Computed properties of Sr3Ga2O6 (R-3c)

Sr3Ga2O6 was built from Sr3B2O6 (R-3c) by replacing B by Ga.

Method
The geometry is from r2SCAN (VASP, 520 eV cutoff) under symmetry constraints. Single-point runs followed with the hybrid HSE06 (VASP). Values from PBEsol (VASP) and the machine-learned potential MACE-MPA-0 follow a separate relaxation.

Computing times, on virtual CPUs of a shared Intel Xeon server
Method | k-points | One run
r2SCAN (VASP) | 3×3×3 | 5.2 min on 2 CPUs
PBEsol (VASP) | 3×3×3 | 4.8 min on 1 CPU
DD-r2SCANH (VASP) | 2×2×2 | 2.9 min on 16 CPUs
HSE06 (VASP) | 2×2×2 | 3.1 min on 16 CPUs
MACE-MPA-0 | n/a | under 1 s on 1 CPU
One run is the wall time to compute the 22-atom cell from scratch, at fixed geometry with those k-points, plus any analysis of its bands, orbitals and charges, which differs between methods. One run of DD-r2SCANH (VASP) leaves out the run for its permittivity.

Structure
data_Sr3Ga2O6
_symmetry_space_group_name_H-M 'R-3c'
_symmetry_Int_Tables_number 167
_cell_length_a 9.872
_cell_length_b 9.872
_cell_length_c 12.188
_cell_angle_alpha 90
_cell_angle_beta 90
_cell_angle_gamma 120
loop_
_atom_site_label
_atom_site_fract_x
_atom_site_fract_y
_atom_site_fract_z
Ga1 0 0 0.1192
O1 0.1909 0.0238 0.1105
Sr1 0 0.3616 0.25

Properties
Property | r2SCAN | HSE06 | PBEsol | MACE-MPA-0
Band gap (eV) | 2.90 | 3.93 | 2.39 | n/a
Formation energy (eV/atom) | −2.556 | n/a | −2.401 | −2.472
Volume per atom (Å³) | 15.59 | n/a | 15.27 | 15.97
Mean static permittivity | n/a | n/a | 13.6 | n/a
Bulk modulus (GPa) | 75 | n/a | 73 | 66
Harmonic-mean electron mass (m_e) | 0.466 | n/a | 0.419 | n/a

In r2SCAN the gap is nearly direct; the valence edge is mainly O p. The hybrid DD-r2SCANH in the program VASP disagrees on the band gap, giving 5.06 eV. MS1 in the program VASP has no result, as its relaxation didn't settle in 14 steps.

Stability
At 0 K, PBEsol finds no imaginary vibration at the zone centre.